Relaxed structures: Hg3Zn5SSe7

One point defect at a time was put into Hg3Zn5SSe7: Zn vacancy (site 4 of 5); S interstitial; Li interstitial. The perfect cell has 32 atoms. Its lattice was held, and the atoms relaxed.

Hg3Zn5SSe7 (Pm), relaxed in r2SCAN+rVV10:
{"group": "Pm", "cell": {"a": 8.209, "b": 4.078, "c": 12.3, "beta": 109.49}, "sites": [["Hg", "1a", 0.2613, 0, 0.4943], ["Hg", "1a", 0.994, 0, 0.007], ["Hg", "1b", 0.1251, 0.5, 0.7569], ["S", "1b", 0.9223, 0.5, 0.8741], ["Se", "1a", 0.046, 0, 0.6126], ["Se", "1a", 0.3282, 0, 0.124], ["Se", "1a", 0.5823, 0, 0.6354], ["Se", "1a", 0.798, 0, 0.1378], ["Se", "1b", 0.1777, 0.5, 0.3495], ["Se", "1b", 0.4575, 0.5, 0.8809], ["Se", "1b", 0.6796, 0.5, 0.378], ["Zn", "1a", 0.5054, 0, 0.9992], ["Zn", "1a", 0.7415, 0, 0.498], ["Zn", "1b", 0.3805, 0.5, 0.2423], ["Zn", "1b", 0.6371, 0.5, 0.7549], ["Zn", "1b", 0.8635, 0.5, 0.2553]]}

A neutral Zn vacancy (site 4 of 5) in Hg3Zn5SSe7 (Pm), 32-atom cell, relaxed in r2SCAN:
31
Lattice="0 -8.2011 0 8.2501 0 -0.0058 -4.1333 4.1005 11.6586" pbc="T T T"
Hg 0.177 -4.077 0.127
Zn 4.009 -4.099 0.074
Hg 0.177 -0.024 0.127
Zn 4.009 -0.002 0.074
Se 6.063 -4.105 1.444
Se 6.063 0.004 1.444
Se 2.215 -4.198 1.717
Se 2.215 0.097 1.717
Zn 6.093 -2.05 2.827
Zn 6.094 -6.151 2.882
Zn 2.17 -2.05 2.852
Se 0.058 -6.151 3.93
Se -0.023 -2.05 4.087
Se 4.177 -6.151 4.369
Se 4.171 -2.05 4.397
Hg -0.098 -4.21 5.67
Hg -0.098 0.11 5.67
Zn 4.205 -4.148 5.753
Zn 4.205 0.048 5.753
Se 2.143 -4.093 7.128
Se 2.143 -0.008 7.128
Se -2.154 -4.1 7.382
Se -2.154 -0.001 7.382
Zn -2.157 -2.05 8.802
Hg 2.063 -2.05 8.849
Zn -2.17 2.05 8.792
Hg 2.026 2.05 8.82
S 4.229 -2.05 10.192
S 4.206 2.05 10.17
Se -0.163 -2.05 10.304
Se -0.179 2.05 10.303

A neutral Zn vacancy (site 4 of 5) in Hg3Zn5SSe7 (Pm), 32-atom cell, relaxed in PBEsol:
31
Lattice="0 -8.1554 0 8.1871 0 0.0017 -4.0911 4.0777 11.5751" pbc="T T T"
Hg 0.173 -4.056 0.119
Zn 3.971 -4.08 0.087
Hg 0.173 -0.021 0.119
Zn 3.971 0.002 0.087
Se 6.021 -4.087 1.447
Se 6.021 0.01 1.447
Se 2.184 -4.206 1.732
Se 2.184 0.128 1.732
Zn 2.15 -2.039 2.819
Zn 6.046 -2.039 2.816
Zn 6.065 -6.117 2.892
Se 0.107 -6.117 3.882
Se -0.02 -2.039 4.065
Se 4.104 -6.117 4.308
Se 4.131 -2.039 4.37
Hg -0.085 -4.192 5.623
Hg -0.085 0.114 5.623
Zn 4.177 -4.136 5.708
Zn 4.177 0.058 5.708
Se 2.13 -4.074 7.086
Se 2.13 -0.004 7.086
Se -2.129 -4.082 7.319
Se -2.129 0.005 7.319
Zn -2.125 -2.039 8.731
Zn -2.139 2.039 8.732
Hg 2.067 -2.039 8.782
Hg 2.028 2.039 8.766
S 4.207 -2.039 10.132
S 4.184 2.039 10.118
Se -0.146 -2.039 10.233
Se -0.164 2.039 10.243

A neutral Zn vacancy (site 4 of 5) in Hg3Zn5SSe7 (Pm), 32-atom cell, relaxed in r2SCAN+rVV10:
31
Lattice="0 -8.1551 0 8.2094 0 -0.0006 -4.1056 4.0776 11.5954" pbc="T T T"
Hg 0.19 -4.051 0.135
Zn 3.984 -4.081 0.081
Hg 0.19 -0.026 0.135
Zn 3.984 0.004 0.081
Se 6.036 -4.084 1.435
Se 6.036 0.006 1.435
Se 2.207 -4.198 1.736
Se 2.207 0.12 1.736
Zn 2.165 -2.039 2.84
Zn 6.065 -2.039 2.812
Zn 6.075 -6.116 2.875
Se 0.093 -6.116 3.881
Se -0.02 -2.039 4.064
Se 4.138 -6.116 4.327
Se 4.155 -2.039 4.38
Hg -0.094 -4.197 5.632
Hg -0.094 0.119 5.632
Zn 4.186 -4.132 5.72
Zn 4.186 0.055 5.72
Se 2.133 -4.071 7.091
Se 2.133 -0.006 7.091
Se -2.139 -4.081 7.336
Se -2.139 0.003 7.336
Zn -2.14 -2.039 8.745
Zn -2.158 2.039 8.744
Hg 2.062 -2.039 8.81
Hg 2.008 2.039 8.784
S 4.217 -2.039 10.145
S 4.185 2.039 10.125
Se -0.162 -2.039 10.248
Se -0.186 2.039 10.259

A neutral S interstitial in Hg3Zn5SSe7 (Pm), 32-atom cell, relaxed in r2SCAN:
33
Lattice="0 -8.2011 0 8.2501 0 -0.0058 -4.1333 4.1005 11.6586" pbc="T T T"
Hg 0.053 -0.141 0
Hg -0.024 -4.135 0.104
Zn 4.067 -4.261 0.224
Zn 4.151 -0.038 0.336
Se 6.102 -4.205 1.641
Se 6.21 0.089 1.62
Se 2.131 -4.165 1.666
Se 2.139 -0.016 1.652
Zn 6.207 -2.047 2.82
Zn 2.13 -6.194 3.038
Zn 2.127 -2.082 2.955
Zn 6.223 -6.169 3.076
Se -0.005 -2.063 4.143
Se 4.21 -2.044 4.247
Se 0.049 -6.151 4.316
Se 4.167 -6.206 4.446
Zn 4.169 -4.036 5.621
Zn 4.156 -0.124 5.749
Hg -0.127 -4.035 5.905
Hg -0.124 -0.048 5.877
Se 2.236 -3.848 7.07
Se 2.179 -0.276 7.157
Se -2.331 -4.097 7.31
Se -2.263 -0.139 7.379
Hg 2.385 2.043 8.159
Zn -2.373 1.942 8.671
Zn -2.182 -2.15 8.809
Hg 2.009 -2.121 9.151
Se -0.156 2.625 9.175
S 4.128 1.953 10.123
S 4.265 -2.103 10.246
Se -0.227 -2.132 10.434
S 0.553 1.937 11.156

A neutral S interstitial in Hg3Zn5SSe7 (Pm), 32-atom cell, relaxed in PBEsol:
33
Lattice="0 -8.1554 0 8.1871 0 0.0017 -4.0911 4.0777 11.5751" pbc="T T T"
Hg -0.022 -4.111 0.094
Zn 4.025 -4.235 0.208
Zn 4.116 -0.058 0.331
Se 6.05 -4.173 1.622
Se 2.113 -0.024 1.637
Se 6.166 0.093 1.609
Se 2.106 -4.139 1.654
Zn 6.158 -2.03 2.795
Zn 2.111 -2.072 2.944
Zn 2.12 -6.163 3.01
Zn 6.174 -6.127 3.054
Se -0.01 -2.062 4.123
Se 4.182 -2.03 4.226
Se 0.051 -6.112 4.285
Se 4.137 -6.174 4.42
Zn 4.155 -4.018 5.586
Zn 4.131 -0.12 5.724
Hg -0.12 -0.048 5.817
Hg -0.103 -4.022 5.87
Se 2.234 -3.826 7.033
Se 2.154 -0.274 7.112
Se -2.293 -4.086 7.271
Se -2.23 -0.144 7.333
Hg 2.35 2.028 8.135
Zn -2.349 1.919 8.621
Zn -2.143 -2.144 8.755
Hg 2.009 -2.101 9.077
Se -0.156 2.67 9.121
S 4.085 1.942 10.062
S 4.24 -2.088 10.185
Se -0.211 -2.134 10.365
S 0.609 1.916 11.08
Hg -4.041 3.945 11.563

A neutral S interstitial in Hg3Zn5SSe7 (Pm), 32-atom cell, relaxed in r2SCAN+rVV10:
33
Lattice="0 -8.1551 0 8.2094 0 -0.0006 -4.1056 4.0776 11.5954" pbc="T T T"
Hg -0.032 -4.101 0.116
Zn 4.041 -4.23 0.214
Zn 4.139 -0.051 0.329
Se 6.061 -4.184 1.642
Se 2.132 -0.022 1.636
Se 6.19 0.105 1.607
Se 2.12 -4.135 1.658
Zn 6.179 -2.024 2.792
Zn 2.121 -2.068 2.948
Zn 2.123 -6.162 3.015
Zn 6.205 -6.134 3.082
Se -0.006 -2.05 4.116
Se 4.198 -2.026 4.222
Se 0.064 -6.104 4.309
Se 4.145 -6.179 4.427
Zn 4.148 -4.015 5.578
Zn 4.133 -0.127 5.731
Hg -0.108 -0.049 5.848
Hg -0.125 -3.991 5.897
Se 2.235 -3.777 7.041
Se 2.171 -0.296 7.147
Se -2.33 -4.091 7.27
Se -2.244 -0.148 7.338
Hg 2.346 2.05 8.045
Zn -2.365 1.911 8.637
Zn -2.163 -2.15 8.749
Se -0.166 2.636 9.125
Hg 2.022 -2.107 9.18
S 4.076 1.923 10.051
S 4.276 -2.097 10.218
Se -0.236 -2.123 10.381
S 0.604 1.917 11.077
Hg -4.043 3.897 11.582

A neutral Li interstitial in Hg3Zn5SSe7 (Pm), 32-atom cell, relaxed in r2SCAN:
33
Lattice="0 -8.2011 0 8.2501 0 -0.0058 -4.1333 4.1005 11.6586" pbc="T T T"
Zn 4.076 -4.101 0.004
Zn 4.047 0 0.042
Hg 0.094 -4.101 0.128
Hg 0.053 0 0.147
Se 6.039 -4.101 1.433
Se 6.017 0 1.462
Se 2.264 -4.101 1.628
Se 2.235 0 1.643
Zn 6.077 -6.141 2.808
Zn 6.077 -2.06 2.808
Zn 2.188 -6.149 2.982
Zn 2.188 -2.052 2.982
Se -0.044 -6.176 4.018
Se -0.044 -2.026 4.018
Se 4.2 -6.148 4.421
Se 4.2 -2.053 4.421
Hg -0.096 -4.101 5.626
Hg -0.229 0 5.724
Zn 4.173 -4.101 5.778
Zn 4.148 0 5.803
Se 2.128 -4.101 7.15
Se 2.071 0 7.057
Se -2.18 -4.101 7.423
Se -2.238 0 7.424
Li 0.092 -4.101 8.641
Zn -2.186 -2.02 8.831
Hg 2.247 -1.949 8.793
Hg 2.247 1.949 8.793
Zn -2.186 2.02 8.831
Se -0.129 -2.065 10.248
Se -0.129 2.065 10.248
S 4.274 -2.056 10.259
S 4.274 2.056 10.259

A neutral Li interstitial in Hg3Zn5SSe7 (Pm), 32-atom cell, relaxed in PBEsol:
33
Lattice="0 -8.1554 0 8.1871 0 0.0017 -4.0911 4.0777 11.5751" pbc="T T T"
Zn 4.05 -4.078 0.025
Zn 4.02 0 0.047
Hg 0.097 -4.078 0.096
Hg 0.063 0 0.115
Se 6.011 -4.078 1.431
Se 5.989 0 1.45
Se 2.23 -4.078 1.617
Se 2.204 0 1.63
Zn 6.039 -6.111 2.793
Zn 6.039 -2.045 2.793
Zn 2.165 -6.115 2.964
Zn 2.165 -2.04 2.964
Se -0.043 -6.136 4.013
Se -0.043 -2.02 4.013
Se 4.169 -6.121 4.387
Se 4.169 -2.034 4.387
Hg -0.089 -4.078 5.616
Zn 4.157 -4.078 5.719
Hg -0.175 0 5.691
Zn 4.137 0 5.772
Se 2.081 0 7.04
Se 2.133 -4.078 7.1
Se -2.165 -4.078 7.364
Se -2.19 0 7.362
Li 0.094 -4.078 8.585
Hg 2.199 -1.962 8.745
Hg 2.199 1.962 8.745
Zn -2.162 -2.008 8.759
Zn -2.162 2.008 8.759
Se -0.125 -2.047 10.187
S 4.235 -2.044 10.181
Se -0.125 2.047 10.187
S 4.235 2.044 10.181

A neutral Li interstitial in Hg3Zn5SSe7 (Pm), 32-atom cell, relaxed in r2SCAN+rVV10:
33
Lattice="0 -8.1551 0 8.2094 0 -0.0006 -4.1056 4.0776 11.5954" pbc="T T T"
Zn 4.026 0 0.032
Hg 0.107 -4.078 0.139
Hg 0.057 0 0.164
Se 6.01 -4.078 1.42
Se 5.982 0 1.454
Se 2.264 -4.078 1.628
Se 2.233 0 1.64
Zn 6.048 -6.104 2.79
Zn 6.048 -2.051 2.79
Zn 2.187 -6.116 2.977
Zn 2.187 -2.039 2.977
Se -0.042 -6.141 3.99
Se -0.042 -2.014 3.99
Se 4.19 -6.114 4.405
Se 4.19 -2.041 4.405
Hg -0.095 -4.078 5.598
Hg -0.257 0 5.688
Zn 4.159 -4.078 5.753
Zn 4.121 0 5.779
Se 2.041 0 7.008
Se 2.124 -4.078 7.112
Se -2.168 -4.078 7.382
Se -2.24 0 7.392
Li 0.1 -4.078 8.591
Hg 2.25 -1.931 8.748
Hg 2.25 1.931 8.748
Zn -2.169 -2.013 8.785
Zn -2.169 2.013 8.785
Se -0.119 -2.05 10.188
S 4.26 -2.047 10.218
Se -0.119 2.05 10.188
S 4.26 2.047 10.218
Zn -0.049 0 11.592
